Relaxed structures: TiB

Shear strain was applied to TiB between [100] and [001]. The strain is the decrease of the right angle between them, in hundredths of a radian. Only the atoms relaxed in the strained cells.

TiB (Pnma), +2.25% shear strain between [100] and [001], relaxed in PBE (VASP):
{"group": "P2_1/m", "cell": {"a": 4.567, "b": 3.053, "c": 6.115, "beta": 91.29}, "sites": [["B", "2e", 0.0998, 0.25, 0.5303], ["B", "2e", 0.4021, 0.25, 0.0295], ["Ti", "2e", 0.1213, 0.75, 0.8229], ["Ti", "2e", 0.377, 0.75, 0.3223]]}

TiB (Pnma), +4.5% shear strain between [100] and [001], relaxed in PBE (VASP):
{"group": "P2_1/m", "cell": {"a": 4.568, "b": 3.053, "c": 6.117, "beta": 92.58}, "sites": [["B", "2e", 0.1006, 0.25, 0.5308], ["B", "2e", 0.4031, 0.25, 0.0291], ["Ti", "2e", 0.1203, 0.75, 0.8232], ["Ti", "2e", 0.3763, 0.75, 0.322]]}

TiB (Pnma), +6.75% shear strain between [100] and [001], relaxed in PBE (VASP):
{"group": "P2_1/m", "cell": {"a": 4.569, "b": 3.053, "c": 6.118, "beta": 93.87}, "sites": [["B", "2e", 0.1014, 0.25, 0.5313], ["B", "2e", 0.4042, 0.25, 0.0288], ["Ti", "2e", 0.1192, 0.75, 0.8235], ["Ti", "2e", 0.3757, 0.75, 0.3217]]}
